Relaxed structures: ZnGeTe

In ZnGeTe, a fraction x of the Te atoms was replaced by Se. Every composition used one cell of 12 atoms with 4 of these sites, and the atoms and the lattice relaxed.

ZnGeTe (P3m1), relaxed in PBEsol (our DFT code):
{"group": "P3m1", "cell": {"a": 3.967, "c": 4.807}, "sites": [["Ge", "1c", "2/3", "1/3", 0.2685], ["Te", "1a", 0, 0, 0.6424], ["Zn", "1b", "1/3", "2/3", 0.9853]]}

ZnGeTe (P3m1), relaxed in vdW-DF3-opt2 (Quantum ESPRESSO):
{"group": "P3m1", "cell": {"a": 4.01, "c": 4.875}, "sites": [["Ge", "1c", "2/3", "1/3", 0.7278], ["Te", "1a", 0, 0, 0.3616], ["Zn", "1b", "1/3", "2/3", 0.0145]]}

ZnGeTe (P3m1), relaxed in WC (GPAW):
{"group": "P3m1", "cell": {"a": 3.966, "c": 4.813}, "sites": [["Ge", "1c", "2/3", "1/3", 0.2692], ["Te", "1a", 0, 0, 0.6424], ["Zn", "1b", "1/3", "2/3", 0.9846]]}

ZnGeTe (P3m1), relaxed in r2SCAN (GPAW):
{"group": "P3m1", "cell": {"a": 3.981, "c": 4.918}, "sites": [["Ge", "1b", "1/3", "2/3", 0.2749], ["Te", "1c", "2/3", "1/3", 0.6369], ["Zn", "1a", 0, 0, 0.9844]]}

ZnGeTe (P3m1), relaxed in HSE06 (our DFT code):
{"group": "P3m1", "cell": {"a": 3.995, "c": 4.992}, "sites": [["Ge", "1b", "1/3", "2/3", 0.7168], ["Te", "1c", "2/3", "1/3", 0.3682], ["Zn", "1a", 0, 0, 0.0188]]}

ZnGeTe (P3m1), relaxed in LDA (CP2K):
{"group": "P3m1", "cell": {"a": 3.944, "c": 4.785}, "sites": [["Ge", "1c", "2/3", "1/3", 0.7341], ["Te", "1a", 0, 0, 0.3556], ["Zn", "1b", "1/3", "2/3", 0.014]]}

Zn4Ge4Te3Se (P3m1), unstable to distortion according to a learned potential, relaxed in vdW-DF3-opt2 (Quantum ESPRESSO):
{"group": "P3m1", "cell": {"a": 7.906, "c": 4.868}, "sites": [["Ge", "1b", "1/3", "2/3", 0.7261], ["Ge", "3d", 0.3477, 0.1738, 0.7204], ["Se", "1c", "2/3", "1/3", 0.3671], ["Te", "3d", 0.1674, 0.3349, 0.3586], ["Zn", "1a", 0, 0, 0.9962], ["Zn", "3d", 0.5065, 0.0129, 0.0296]]}

Zn4Ge4Te3Se (P3m1), unstable to distortion according to a learned potential, relaxed in r2SCAN (GPAW):
{"group": "P3m1", "cell": {"a": 7.849, "c": 4.905}, "sites": [["Ge", "1c", "2/3", "1/3", 0.2806], ["Ge", "3d", 0.1737, 0.3475, 0.2791], ["Se", "1b", "1/3", "2/3", 0.6308], ["Te", "3d", 0.3352, 0.1676, 0.6419], ["Zn", "1a", 0, 0, 0.0022], ["Zn", "3d", 0.0134, 0.5067, 0.9694]]}

Zn4Ge4Te3Se (P3m1), unstable to distortion according to a learned potential, relaxed in LDA (CP2K):
{"group": "P3m1", "cell": {"a": 7.754, "c": 4.799}, "sites": [["Ge", "1c", "2/3", "1/3", 0.7364], ["Ge", "3d", 0.1728, 0.3456, 0.7236], ["Se", "1b", "1/3", "2/3", 0.3591], ["Te", "3d", 0.3347, 0.1674, 0.3533], ["Zn", "1a", 0, 0, 0.9992], ["Zn", "3d", 0.0156, 0.5078, 0.0299]]}

Zn2Ge2TeSe (Pm), relaxed in PBEsol (our DFT code):
{"group": "Pm", "cell": {"a": 4.83, "b": 3.847, "c": 6.657, "beta": 90.79}, "sites": [["Ge", "1a", 0.281, 0, 0.6389], ["Ge", "1b", 0.281, 0.5, 0.1733], ["Se", "1a", 0.6417, 0, 0.3451], ["Te", "1b", 0.6486, 0.5, 0.8402], ["Zn", "1a", 0.9854, 0, 0.0143], ["Zn", "1b", 0.9546, 0.5, 0.4882]]}

Zn2Ge2TeSe (Pm), relaxed in vdW-DF3-opt2 (Quantum ESPRESSO):
{"group": "Pm", "cell": {"a": 4.853, "b": 3.897, "c": 6.772, "beta": 90.81}, "sites": [["Ge", "1a", 0.2837, 0, 0.6373], ["Ge", "1b", 0.28, 0.5, 0.1719], ["Se", "1a", 0.6389, 0, 0.3473], ["Te", "1b", 0.6467, 0.5, 0.8412], ["Zn", "1a", 0.9868, 0, 0.0131], ["Zn", "1b", 0.9563, 0.5, 0.4894]]}

Zn2Ge2TeSe (Pm), relaxed in WC (GPAW):
{"group": "Pm", "cell": {"a": 4.831, "b": 3.849, "c": 6.655, "beta": 90.75}, "sites": [["Ge", "1a", 0.2807, 0, 0.6404], ["Ge", "1b", 0.2817, 0.5, 0.1728], ["Se", "1a", 0.6418, 0, 0.3445], ["Te", "1b", 0.6489, 0.5, 0.8396], ["Zn", "1a", 0.9846, 0, 0.0143], ["Zn", "1b", 0.9548, 0.5, 0.4884]]}

Zn2Ge2TeSe (Pm), relaxed in r2SCAN (GPAW) (doubtful: this method may have relaxed the cell to another structure than the given one):
{"group": "Pm", "cell": {"a": 4.824, "b": 3.912, "c": 7.173, "beta": 93.87}, "sites": [["Ge", "1a", 0.2783, 0, 0.3805], ["Ge", "1b", 0.2197, 0.5, 0.8695], ["Se", "1a", 0.687, 0, 0.6078], ["Te", "1b", 0.6494, 0.5, 0.1242], ["Zn", "1a", 0.9676, 0, 0.9985], ["Zn", "1b", 0.9903, 0.5, 0.5195]]}

Zn2Ge2TeSe (Pm), relaxed in HSE06 (our DFT code):
{"group": "Pm", "cell": {"a": 4.926, "b": 3.893, "c": 6.789, "beta": 91.44}, "sites": [["Ge", "1a", 0.2958, 0, 0.6267], ["Ge", "1b", 0.2818, 0.5, 0.1687], ["Se", "1a", 0.6401, 0, 0.3527], ["Te", "1b", 0.6458, 0.5, 0.8452], ["Zn", "1a", 0.9793, 0, 0.0149], ["Zn", "1b", 0.9496, 0.5, 0.4918]]}

Zn2Ge2TeSe (Pm), relaxed in LDA (CP2K):
{"group": "Pm", "cell": {"a": 4.788, "b": 3.821, "c": 6.636, "beta": 90.67}, "sites": [["Ge", "1a", 0.2797, 0, 0.6362], ["Ge", "1b", 0.2775, 0.5, 0.1728], ["Se", "1a", 0.6428, 0, 0.3459], ["Te", "1b", 0.6517, 0.5, 0.8411], ["Zn", "1a", 0.9852, 0, 0.0152], ["Zn", "1b", 0.9555, 0.5, 0.4888]]}

Zn4Ge4TeSe3 (P3m1), unstable to distortion according to a learned potential, relaxed in vdW-DF3-opt2 (Quantum ESPRESSO):
{"group": "P3m1", "cell": {"a": 7.645, "c": 4.868}, "sites": [["Ge", "1a", 0, 0, 0.297], ["Ge", "3d", 0.0112, 0.5056, 0.2842], ["Se", "3d", 0.1683, 0.3366, 0.6414], ["Te", "1c", "2/3", "1/3", 0.6481], ["Zn", "1b", "1/3", "2/3", 0.9473], ["Zn", "3d", 0.3185, 0.1592, 0.9718]]}

Zn4Ge4TeSe3 (P3m1), unstable to distortion according to a learned potential, relaxed in r2SCAN (GPAW):
{"group": "P3m1", "cell": {"a": 7.581, "c": 4.902}, "sites": [["Ge", "1b", "1/3", "2/3", 0.7154], ["Ge", "3d", 0.3483, 0.1742, 0.7104], ["Se", "3d", 0.5024, 0.0047, 0.3597], ["Te", "1a", 0, 0, 0.3486], ["Zn", "1c", "2/3", "1/3", 0.0546], ["Zn", "3d", 0.1729, 0.3457, 0.0289]]}

Zn4Ge4TeSe3 (P3m1), unstable to distortion according to a learned potential, relaxed in HSE06 (our DFT code) (doubtful: this method may have relaxed the cell to another structure than the given one):
{"group": "P3m1", "cell": {"a": 7.902, "c": 5.367}, "sites": [["Ge", "1c", "2/3", "1/3", 0.7889], ["Ge", "3d", 0.2058, 0.4116, 0.6785], ["Se", "3d", 0.0272, 0.5136, 0.3784], ["Te", "1a", 0, 0, 0.235], ["Zn", "1b", "1/3", "2/3", 0.1015], ["Zn", "3d", 0.3576, 0.1788, 0.0397]]}

Zn4Ge4TeSe3 (P3m1), unstable to distortion according to a learned potential, relaxed in LDA (CP2K):
{"group": "P3m1", "cell": {"a": 7.463, "c": 4.821}, "sites": [["Ge", "1c", "2/3", "1/3", 0.7008], ["Ge", "3d", 0.162, 0.324, 0.7209], ["Se", "3d", 0.3312, 0.1656, 0.3532], ["Te", "1b", "1/3", "2/3", 0.3504], ["Zn", "1a", 0, 0, 0.0515], ["Zn", "3d", 0.5082, 0.0165, 0.03]]}

ZnGeSe (P3m1), relaxed in PBEsol (our DFT code):
{"group": "P3m1", "cell": {"a": 3.668, "c": 4.888}, "sites": [["Ge", "1c", "2/3", "1/3", 0.2894], ["Se", "1a", 0, 0, 0.6483], ["Zn", "1b", "1/3", "2/3", 0.9586]]}

ZnGeSe (P3m1), relaxed in vdW-DF3-opt2 (Quantum ESPRESSO):
{"group": "P3m1", "cell": {"a": 3.757, "c": 4.851}, "sites": [["Ge", "1c", "2/3", "1/3", 0.2905], ["Se", "1b", "1/3", "2/3", 0.6459], ["Zn", "1a", 0, 0, 0.9598]]}

ZnGeSe (P3m1), relaxed in WC (GPAW):
{"group": "P3m1", "cell": {"a": 3.676, "c": 4.882}, "sites": [["Ge", "1c", "2/3", "1/3", 0.7108], ["Se", "1b", "1/3", "2/3", 0.3518], ["Zn", "1a", 0, 0, 0.0412]]}

ZnGeSe (P3m1), relaxed in HSE06 (our DFT code):
{"group": "P3m1", "cell": {"a": 3.727, "c": 4.964}, "sites": [["Ge", "1b", "1/3", "2/3", 0.7013], ["Se", "1c", "2/3", "1/3", 0.357], ["Zn", "1a", 0, 0, 0.0455]]}

ZnGeSe (P3m1), relaxed in LDA (CP2K):
{"group": "P3m1", "cell": {"a": 3.656, "c": 4.823}, "sites": [["Ge", "1c", "2/3", "1/3", 0.7116], ["Se", "1a", 0, 0, 0.3517], ["Zn", "1b", "1/3", "2/3", 0.0405]]}
